Computed properties of In2Ga3As3P2 (R3m)

This crystal was built from In2Ga3As3Sb2 (R3m; itself made from GaAs by substitution) by replacing Sb by P.

Method
VASP relaxed the cell in LDA, with PBE PAW potentials (P, Ga_d, As, In_d), a 450 eV cutoff, Gaussian smearing of 0.1 eV. That geometry also served for MS2 (VASP). A copy was also relaxed with the machine-learned potential PET-OMat-S.

Computing times, on virtual CPUs of a shared server
Method | k-points | One run
LDA (VASP) | 9×9×9 | 2.6 min on 4 CPUs
MS2 (VASP) | 9×9×9 | 16 min on 8 CPUs
PET-OMat-S | n/a | under 1 s on 1 CPU
One run is the wall time to compute the 10-atom cell from scratch, at fixed geometry with those k-points, plus any analysis of its bands, orbitals and charges, which differs between methods.

The formation energy's elemental references include orthorhombic P.

Structure
The crystal is trigonal (R3m). Its primitive cell in extended XYZ format, in Å:
10
Lattice="4.0303 0 0 -2.0152 -3.4904 0 0 2.3269 -16.4752" pbc="T T T"
Ga 2.015 -1.163 -6.705
Ga 0 0 -9.922
Ga 2.015 1.163 -13.138
As 0 -2.327 -5.921
As 2.015 -1.163 -9.137
As 0 0 -12.353
In 2.015 -1.163 -16.368
In 0 -2.327 -3.311
P 0 0 -2.408
P 2.015 1.163 -15.47

Properties
Property | LDA | PET-OMat-S | MS2
Band gap (eV) | 0.41 | n/a | 0.97
Formation energy (eV/atom) | −0.275 | −0.290 | n/a
Volume per atom (Å³) | 23.18 | 24.89 | n/a
Bulk modulus (GPa) | n/a | 59 | n/a
Harmonic-mean electron mass (m_e) | 0.031 | n/a | 0.066
Harmonic-mean hole mass (m_e) | 0.08 | n/a | 0.15

In LDA the gap is direct; the valence edge is mainly As p and P p; the conduction edge is mainly Ga s and As s. Local-orbital PBE+D3(BJ) in the program CP2K has no result, as it failed a test of convergence.

Stability
At 0 K, PET-OMat-S finds no imaginary vibration in a supercell of 40 atoms.